Relaxed structures: ZnSnO3

In ZnSnO3, one Sn atom in 8 was replaced by Mg, Co or Au. All runs used one cell of 40 atoms, in which the atoms and the lattice relaxed.

Mg substituting for Sn in ZnSnO3 (R-3), 1 in 8, spin-polarized, relaxed in r2SCAN:
{"group": "R3", "cell": {"a": 10.537, "c": 14.029}, "sites": [["Mg", "3a", 0, 0, 0.3593], ["O", "9b", 0.0008, 0.6536, 0.7467], ["O", "9b", 0.0051, 0.1544, 0.7479], ["O", "9b", 0.0091, 0.8537, 0.2508], ["O", "9b", 0.0151, 0.1802, 0.082], ["O", "9b", 0.017, 0.3386, 0.5854], ["O", "9b", 0.0184, 0.8372, 0.5847], ["O", "9b", 0.1604, 0.6777, 0.5847], ["O", "9b", 0.1697, 0.4802, 0.0853], ["Sn", "3a", 0, 0, 0.65], ["Sn", "9b", 0.1677, 0.3366, 0.6832], ["Sn", "9b", 0.1693, 0.8268, 0.9816], ["Zn", "3a", 0, 0, 0.1496], ["Zn", "3a", 0, 0, 0.8664], ["Zn", "9b", 0.0019, 0.4985, 0.1334], ["Zn", "9b", 0.1685, 0.3388, 0.1925]]}

Mg substituting for Sn in ZnSnO3 (R-3), 1 in 8, spin-polarized, relaxed in PBEsol:
{"group": "R3", "cell": {"a": 10.555, "c": 13.99}, "sites": [["Mg", "3a", 0, 0, 0.3593], ["O", "9b", 0.0004, 0.6532, 0.7476], ["O", "9b", 0.0045, 0.1537, 0.7487], ["O", "9b", 0.0098, 0.8545, 0.2509], ["O", "9b", 0.016, 0.1804, 0.0822], ["O", "9b", 0.017, 0.338, 0.5846], ["O", "9b", 0.0187, 0.8368, 0.5842], ["O", "9b", 0.161, 0.6785, 0.5839], ["O", "9b", 0.1696, 0.48, 0.0859], ["Sn", "3a", 0, 0, 0.6492], ["Sn", "9b", 0.1675, 0.3367, 0.6839], ["Sn", "9b", 0.1694, 0.8265, 0.9809], ["Zn", "3a", 0, 0, 0.1494], ["Zn", "3a", 0, 0, 0.8665], ["Zn", "9b", 0.0021, 0.4984, 0.1332], ["Zn", "9b", 0.1685, 0.3381, 0.1926]]}

Mg substituting for Sn in ZnSnO3 (R-3), 1 in 8, spin-polarized, relaxed in r2SCAN+rVV10:
{"group": "R3", "cell": {"a": 10.514, "c": 13.953}, "sites": [["Mg", "3a", 0, 0, 0.3594], ["O", "9b", 0.0008, 0.6534, 0.7471], ["O", "9b", 0.0049, 0.1542, 0.7483], ["O", "9b", 0.0096, 0.8542, 0.2508], ["O", "9b", 0.0155, 0.1803, 0.0821], ["O", "9b", 0.017, 0.3384, 0.5851], ["O", "9b", 0.0184, 0.8369, 0.5846], ["O", "9b", 0.1604, 0.6779, 0.5843], ["O", "9b", 0.1697, 0.4804, 0.0854], ["Sn", "3a", 0, 0, 0.6496], ["Sn", "9b", 0.1677, 0.3367, 0.6837], ["Sn", "9b", 0.1694, 0.8266, 0.9811], ["Zn", "3a", 0, 0, 0.1494], ["Zn", "3a", 0, 0, 0.8663], ["Zn", "9b", 0.0019, 0.4987, 0.1335], ["Zn", "9b", 0.1684, 0.3387, 0.1925]]}

Co substituting for Sn in ZnSnO3 (R-3), 1 in 8, spin-polarized, relaxed in r2SCAN:
{"group": "R3", "cell": {"a": 10.535, "c": 14.029}, "sites": [["Co", "3a", 0, 0, 0.3555], ["O", "9b", 0.0021, 0.6511, 0.7487], ["O", "9b", 0.003, 0.1536, 0.7481], ["O", "9b", 0.0161, 0.3347, 0.5844], ["O", "9b", 0.0164, 0.8356, 0.585], ["O", "9b", 0.017, 0.1886, 0.0815], ["O", "9b", 0.149, 0.1452, 0.2507], ["O", "9b", 0.1614, 0.679, 0.5854], ["O", "9b", 0.1666, 0.0117, 0.4102], ["Sn", "3a", 0, 0, 0.6494], ["Sn", "9b", 0.1672, 0.8322, 0.6841], ["Sn", "9b", 0.1694, 0.3393, 0.982], ["Zn", "3a", 0, 0, 0.144], ["Zn", "3a", 0, 0, 0.8656], ["Zn", "9b", 0.0027, 0.5013, 0.136], ["Zn", "9b", 0.005, 0.5048, 0.8658]]}

Co substituting for Sn in ZnSnO3 (R-3), 1 in 8, spin-polarized, relaxed in PBEsol (doubtful):
{"group": "R3", "cell": {"a": 10.527, "c": 13.965}, "sites": [["Co", "3a", 0, 0, 0.34], ["O", "9b", 0.001, 0.1529, 0.7489], ["O", "9b", 0.0038, 0.6506, 0.7522], ["O", "9b", 0.0155, 0.8341, 0.5848], ["O", "9b", 0.0165, 0.1899, 0.0845], ["O", "9b", 0.0181, 0.335, 0.5833], ["O", "9b", 0.1423, 0.1421, 0.2534], ["O", "9b", 0.1588, 0.0097, 0.4067], ["O", "9b", 0.16, 0.6761, 0.5869], ["Sn", "3a", 0, 0, 0.6491], ["Sn", "9b", 0.1659, 0.8315, 0.6846], ["Sn", "9b", 0.1693, 0.3414, 0.9841], ["Zn", "3a", 0, 0, 0.1366], ["Zn", "3a", 0, 0, 0.8658], ["Zn", "9b", 0.0042, 0.5032, 0.8674], ["Zn", "9b", 0.0089, 0.5032, 0.1328]]}

Co substituting for Sn in ZnSnO3 (R-3), 1 in 8, spin-polarized, relaxed in r2SCAN+rVV10:
{"group": "R3", "cell": {"a": 10.513, "c": 13.95}, "sites": [["Co", "3a", 0, 0, 0.3558], ["O", "9b", 0.002, 0.6509, 0.749], ["O", "9b", 0.0028, 0.1534, 0.7485], ["O", "9b", 0.0161, 0.3345, 0.5841], ["O", "9b", 0.0165, 0.8355, 0.5848], ["O", "9b", 0.0172, 0.1885, 0.0817], ["O", "9b", 0.1485, 0.1453, 0.2507], ["O", "9b", 0.1615, 0.6791, 0.5851], ["O", "9b", 0.167, 0.0123, 0.4108], ["Sn", "3a", 0, 0, 0.649], ["Sn", "9b", 0.1672, 0.8322, 0.6846], ["Sn", "9b", 0.1695, 0.3394, 0.9815], ["Zn", "3a", 0, 0, 0.1436], ["Zn", "3a", 0, 0, 0.8656], ["Zn", "9b", 0.0028, 0.5012, 0.1358], ["Zn", "9b", 0.0045, 0.5045, 0.8654]]}

Au substituting for Sn in ZnSnO3 (R-3), 1 in 8, spin-polarized, relaxed in r2SCAN:
40
Lattice="0.0087 6.0888 4.6417 -5.321 -3.1135 4.7224 5.2843 -3.0823 4.7013" pbc="T T T"
Zn 0.001 -0.004 1.893
O 0.821 -1.39 3.537
O 0.768 1.36 3.525
O -1.631 -0.066 3.557
Sn 0.003 3.025 4.422
Sn -2.678 -1.568 4.453
Sn 2.637 -1.551 4.462
Sn -0.022 -0.045 4.924
O -3.436 -2.984 5.84
O -1.064 -1.559 5.819
O 4.246 -1.524 5.835
O -3.497 -0.208 5.845
O 1.789 -0.21 5.837
O -0.767 1.622 5.824
O 1.615 3.085 5.765
O -0.84 4.398 5.798
O 1.867 -2.958 5.871
Zn -2.639 1.469 6.546
Zn 0 -3.078 6.631
Zn 2.568 1.501 6.582
Zn -2.669 -1.62 7.49
Zn 2.618 -1.575 7.488
Zn -0.028 3.014 7.459
O 1.129 1.555 8.142
O 0.787 -4.481 8.243
O -1.801 0.055 8.222
O -4.255 1.395 8.204
O -1.924 2.861 8.157
O 3.449 2.906 8.219
O -1.634 -3.17 8.257
O 0.727 -1.711 8.263
O 3.462 0.072 8.253
Au -0.029 -0.07 9.203
Sn -2.667 1.451 9.563
Sn 2.631 1.482 9.569
Sn -0.05 -3.117 9.662
O 1.571 -0.045 10.482
O -0.829 1.327 10.459
O -0.853 -1.573 10.7
Zn -0.03 -0.127 12.164

Au substituting for Sn in ZnSnO3 (R-3), 1 in 8, spin-polarized, relaxed in PBEsol:
40
Lattice="0.0087 6.0972 4.629 -5.3257 -3.1165 4.7077 5.2916 -3.0868 4.6886" pbc="T T T"
Zn 0.002 -0.003 1.886
O 0.817 -1.391 3.517
O -1.628 -0.061 3.536
O 0.774 1.357 3.505
Sn -2.68 -1.57 4.431
Sn 2.641 -1.552 4.441
Sn 0.002 3.028 4.401
Sn -0.021 -0.044 4.919
O -3.441 -2.983 5.829
O -1.069 -1.565 5.812
O 4.249 -1.53 5.826
O -3.493 -0.21 5.838
O 1.798 -0.211 5.83
O -0.771 1.63 5.816
O 1.611 3.085 5.76
O -0.835 4.405 5.788
O 1.867 -2.954 5.865
Zn -2.642 1.472 6.524
Zn -0.002 -3.084 6.611
Zn 2.573 1.503 6.564
Zn -0.023 3.016 7.441
Zn -2.666 -1.616 7.471
Zn 2.619 -1.578 7.47
O 1.126 1.548 8.117
O -1.922 2.861 8.121
O 0.785 -4.483 8.209
O -1.628 -3.171 8.219
O 0.728 -1.707 8.236
O -1.794 0.056 8.195
O 3.462 0.075 8.217
O -4.253 1.4 8.167
O 3.452 2.904 8.184
Au -0.027 -0.07 9.178
Sn -2.667 1.453 9.542
Sn -0.047 -3.118 9.642
Sn 2.633 1.484 9.551
O -0.82 1.323 10.436
O 1.567 -0.05 10.46
O -0.854 -1.562 10.673
Zn -0.026 -0.124 12.136

Au substituting for Sn in ZnSnO3 (R-3), 1 in 8, spin-polarized, relaxed in r2SCAN+rVV10:
40
Lattice="0.0093 6.0834 4.6234 -5.3122 -3.1034 4.6936 5.2701 -3.0685 4.6688" pbc="T T T"
Zn 0.002 -0.004 1.885
O 0.815 -1.379 3.511
O -1.627 -0.058 3.533
O 0.768 1.363 3.505
Sn -2.674 -1.56 4.42
Sn 2.629 -1.542 4.428
Sn 0.002 3.025 4.395
Sn -0.023 -0.038 4.904
O 1.61 3.085 5.742
O -3.433 -2.971 5.807
O 1.859 -2.944 5.836
O -1.066 -1.551 5.789
O 4.234 -1.515 5.802
O -3.489 -0.206 5.817
O 1.786 -0.205 5.81
O -0.768 1.627 5.797
O -0.836 4.393 5.776
Zn -2.634 1.468 6.516
Zn 2.563 1.505 6.547
Zn -0.004 -3.067 6.591
Zn -2.667 -1.605 7.444
Zn 2.608 -1.558 7.441
Zn -0.03 3.021 7.419
O 1.12 1.563 8.099
O -1.921 2.866 8.113
O 0.779 -4.458 8.185
O -1.634 -3.153 8.201
O 0.722 -1.696 8.21
O -1.803 0.069 8.171
O 3.449 0.089 8.199
O -4.247 1.404 8.155
O 3.44 2.911 8.171
Au -0.032 -0.057 9.146
Sn -2.664 1.46 9.519
Sn 2.621 1.492 9.523
Sn -0.055 -3.099 9.608
O 1.565 -0.035 10.427
O -0.827 1.335 10.407
O -0.855 -1.555 10.636
Zn -0.035 -0.107 12.092
